Relaxed structures: Li2BiSbO6

In Li2BiSbO6 at 6 GPa, every Sb atom was replaced by P, V or As. Each began in the structure of Li2BiSbO6, and the atoms and the lattice relaxed at 6 GPa within its symmetry.

Li2BiPO6 (P4/m), at 6 GPa, relaxed in PBE (VASP):
{"group": "P4/m", "cell": {"a": 5.106, "c": 3.982}, "sites": [["Bi", "1a", 0, 0, 0], ["Li", "2f", 0, 0.5, 0.5], ["O", "1b", 0, 0, 0.5], ["O", "1d", 0.5, 0.5, 0.5], ["O", "4j", 0.2011, 0.3748, 0], ["P", "1c", 0.5, 0.5, 0]]}

Li2BiVO6 (P4/m), at 6 GPa, relaxed in PBE (VASP):
{"group": "P4/m", "cell": {"a": 5.298, "c": 3.938}, "sites": [["Bi", "1a", 0, 0, 0], ["Li", "2f", 0, 0.5, 0.5], ["O", "1b", 0, 0, 0.5], ["O", "1d", 0.5, 0.5, 0.5], ["O", "4j", 0.1829, 0.3511, 0], ["V", "1c", 0.5, 0.5, 0]]}

Li2BiAsO6 (P4/m), at 6 GPa, relaxed in PBE (VASP):
{"group": "P4/m", "cell": {"a": 5.264, "c": 3.955}, "sites": [["As", "1c", 0.5, 0.5, 0], ["Bi", "1a", 0, 0, 0], ["Li", "2f", 0, 0.5, 0.5], ["O", "1b", 0, 0, 0.5], ["O", "1d", 0.5, 0.5, 0.5], ["O", "4j", 0.1837, 0.3574, 0]]}
